Relaxed structures: Hf2TiS4Se2

In Hf2TiS4Se2, every Hf atom was replaced by Zr or Sn. Each began in the structure of Hf2TiS4Se2, and the atoms and the lattice relaxed within its symmetry.

Hf2TiS4Se2 (P3m1), relaxed in rev-vdW-DF2 (VASP):
{"group": "P3m1", "cell": {"a": 3.591, "c": 17.612}, "sites": [["Hf", "1a", 0, 0, 0.3229], ["Hf", "1a", 0, 0, 0.6667], ["S", "1b", "1/3", "2/3", 0.078], ["S", "1c", "2/3", "1/3", 0.2412], ["S", "1c", "2/3", "1/3", 0.5849], ["S", "1c", "2/3", "1/3", 0.9258], ["Se", "1b", "1/3", "2/3", 0.4174], ["Se", "1b", "1/3", "2/3", 0.7612], ["Ti", "1a", 0, 0, 0.0019]]}

Hf2TiS4Se2 (P3m1), relaxed in r2SCAN+D3(BJ) (VASP):
{"group": "P3m1", "cell": {"a": 3.601, "c": 17.708}, "sites": [["Hf", "1a", 0, 0, 0.323], ["Hf", "1a", 0, 0, 0.6669], ["S", "1b", "1/3", "2/3", 0.0768], ["S", "1c", "2/3", "1/3", 0.2429], ["S", "1c", "2/3", "1/3", 0.5867], ["S", "1c", "2/3", "1/3", 0.9273], ["Se", "1b", "1/3", "2/3", 0.4153], ["Se", "1b", "1/3", "2/3", 0.7591], ["Ti", "1a", 0, 0, 0.002]]}

Hf2TiS4Se2 (P3m1), relaxed in LDA (GPAW):
{"group": "P3m1", "cell": {"a": 3.522, "c": 17.09}, "sites": [["Hf", "1a", 0, 0, 0.3227], ["Hf", "1a", 0, 0, 0.6672], ["S", "1b", "1/3", "2/3", 0.0797], ["S", "1c", "2/3", "1/3", 0.2387], ["S", "1c", "2/3", "1/3", 0.5828], ["S", "1c", "2/3", "1/3", 0.9235], ["Se", "1b", "1/3", "2/3", 0.4198], ["Se", "1b", "1/3", "2/3", 0.7641], ["Ti", "1a", 0, 0, 0.0017]]}

Zr2TiS4Se2 (P3m1), relaxed in rev-vdW-DF2 (VASP):
{"group": "P3m1", "cell": {"a": 3.615, "c": 17.557}, "sites": [["S", "1b", "1/3", "2/3", 0.0776], ["S", "1c", "2/3", "1/3", 0.24], ["S", "1c", "2/3", "1/3", 0.5839], ["S", "1c", "2/3", "1/3", 0.9261], ["Se", "1b", "1/3", "2/3", 0.4186], ["Se", "1b", "1/3", "2/3", 0.7627], ["Ti", "1a", 0, 0, 0.0019], ["Zr", "1a", 0, 0, 0.3226], ["Zr", "1a", 0, 0, 0.6667]]}

Zr2TiS4Se2 (P3m1), relaxed in r2SCAN+D3(BJ) (VASP):
{"group": "P3m1", "cell": {"a": 3.631, "c": 17.648}, "sites": [["S", "1b", "1/3", "2/3", 0.0763], ["S", "1c", "2/3", "1/3", 0.2415], ["S", "1c", "2/3", "1/3", 0.5855], ["S", "1c", "2/3", "1/3", 0.9278], ["Se", "1b", "1/3", "2/3", 0.4166], ["Se", "1b", "1/3", "2/3", 0.7607], ["Ti", "1a", 0, 0, 0.0021], ["Zr", "1a", 0, 0, 0.3227], ["Zr", "1a", 0, 0, 0.6668]]}

Zr2TiS4Se2 (P3m1), relaxed in LDA (GPAW):
{"group": "P3m1", "cell": {"a": 3.538, "c": 16.976}, "sites": [["S", "1b", "1/3", "2/3", 0.0797], ["S", "1c", "2/3", "1/3", 0.2374], ["S", "1c", "2/3", "1/3", 0.5814], ["S", "1c", "2/3", "1/3", 0.9234], ["Se", "1b", "1/3", "2/3", 0.4215], ["Se", "1b", "1/3", "2/3", 0.7656], ["Ti", "1a", 0, 0, 0.0017], ["Zr", "1a", 0, 0, 0.3226], ["Zr", "1a", 0, 0, 0.6669]]}

Sn2TiS4Se2 (P3m1), relaxed in HSE06+D3 (VASP):
{"group": "P3m1", "cell": {"a": 3.629, "c": 18.34}, "sites": [["S", "1b", "1/3", "2/3", 0.0733], ["S", "1c", "2/3", "1/3", 0.2439], ["S", "1c", "2/3", "1/3", 0.5884], ["S", "1c", "2/3", "1/3", 0.9314], ["Se", "1b", "1/3", "2/3", 0.4119], ["Se", "1b", "1/3", "2/3", 0.7565], ["Sn", "1a", 0, 0, 0.3237], ["Sn", "1a", 0, 0, 0.6684], ["Ti", "1a", 0, 0, 0.0026]]}

Sn2TiS4Se2 (P3m1), relaxed in rev-vdW-DF2 (VASP):
{"group": "P3m1", "cell": {"a": 3.66, "c": 17.688}, "sites": [["S", "1b", "1/3", "2/3", 0.0766], ["S", "1c", "2/3", "1/3", 0.2372], ["S", "1c", "2/3", "1/3", 0.5844], ["S", "1c", "2/3", "1/3", 0.9286], ["Se", "1b", "1/3", "2/3", 0.4157], ["Se", "1b", "1/3", "2/3", 0.763], ["Sn", "1a", 0, 0, 0.3221], ["Sn", "1a", 0, 0, 0.6694], ["Ti", "1a", 0, 0, 0.003]]}

Sn2TiS4Se2 (P3m1), relaxed in r2SCAN+D3(BJ) (VASP):
{"group": "P3m1", "cell": {"a": 3.643, "c": 17.858}, "sites": [["S", "1b", "1/3", "2/3", 0.0756], ["S", "1c", "2/3", "1/3", 0.2399], ["S", "1c", "2/3", "1/3", 0.5866], ["S", "1c", "2/3", "1/3", 0.9294], ["Se", "1b", "1/3", "2/3", 0.4135], ["Se", "1b", "1/3", "2/3", 0.7604], ["Sn", "1a", 0, 0, 0.3225], ["Sn", "1a", 0, 0, 0.6693], ["Ti", "1a", 0, 0, 0.0028]]}

Sn2TiS4Se2 (P3m1), relaxed in LDA (GPAW):
{"group": "P3m1", "cell": {"a": 3.596, "c": 17.103}, "sites": [["S", "1b", "1/3", "2/3", 0.0784], ["S", "1c", "2/3", "1/3", 0.235], ["S", "1c", "2/3", "1/3", 0.583], ["S", "1c", "2/3", "1/3", 0.9267], ["Se", "1b", "1/3", "2/3", 0.4171], ["Se", "1b", "1/3", "2/3", 0.7653], ["Sn", "1a", 0, 0, 0.3217], ["Sn", "1a", 0, 0, 0.6699], ["Ti", "1a", 0, 0, 0.0029]]}
